Relaxed structures: MgO

Films of MgO with (110) faces were cut to different thicknesses. Each has the bulk's composition, and bare surfaces. The in-plane lattice was held at the bulk's, and all atoms relaxed.

The (110) surface of MgO (Fm-3m), 16.5 Å film, relaxed in PBE (Quantum ESPRESSO):
22
Lattice="3.0093 0 0 0 4.2558 0 0 0 28.0149" pbc="T T F"
O 1.505 0 6.531
Mg 1.505 2.128 6.619
Mg 0 0 7.907
O 0 2.128 7.966
O 1.505 0 9.501
Mg 1.505 2.128 9.521
Mg 0 0 10.986
O 0 2.128 10.995
O 1.505 0 12.504
Mg 1.505 2.128 12.507
Mg 0 0 14.007
O 0 2.128 14.007
O 1.505 0 15.511
Mg 1.505 2.128 15.508
Mg 0 0 17.029
O 0 2.128 17.02
O 1.505 0 18.514
Mg 1.505 2.128 18.494
O 0 2.128 20.049
Mg 0 0 20.108
Mg 1.505 2.128 21.396
O 1.505 0 21.484

The (110) surface of MgO (Fm-3m), 22.5 Å film, relaxed in PBE (Quantum ESPRESSO):
30
Lattice="3.0093 0 0 0 4.2558 0 0 0 34.0208" pbc="T T F"
O 1.505 0 6.527
Mg 1.505 2.128 6.615
Mg 0 0 7.902
O 0 2.128 7.961
O 1.505 0 9.496
Mg 1.505 2.128 9.516
Mg 0 0 10.98
O 0 2.128 10.99
O 1.505 0 12.498
Mg 1.505 2.128 12.502
Mg 0 0 13.999
O 0 2.128 14.001
O 1.505 0 15.506
Mg 1.505 2.128 15.507
Mg 0 0 17.01
O 0 2.128 17.01
O 1.505 0 18.515
Mg 1.505 2.128 18.514
Mg 0 0 20.021
O 0 2.128 20.02
O 1.505 0 21.523
Mg 1.505 2.128 21.519
Mg 0 0 23.041
O 0 2.128 23.031
O 1.505 0 24.525
Mg 1.505 2.128 24.505
Mg 0 0 26.119
O 0 2.128 26.059
Mg 1.505 2.128 27.406
O 1.505 0 27.494
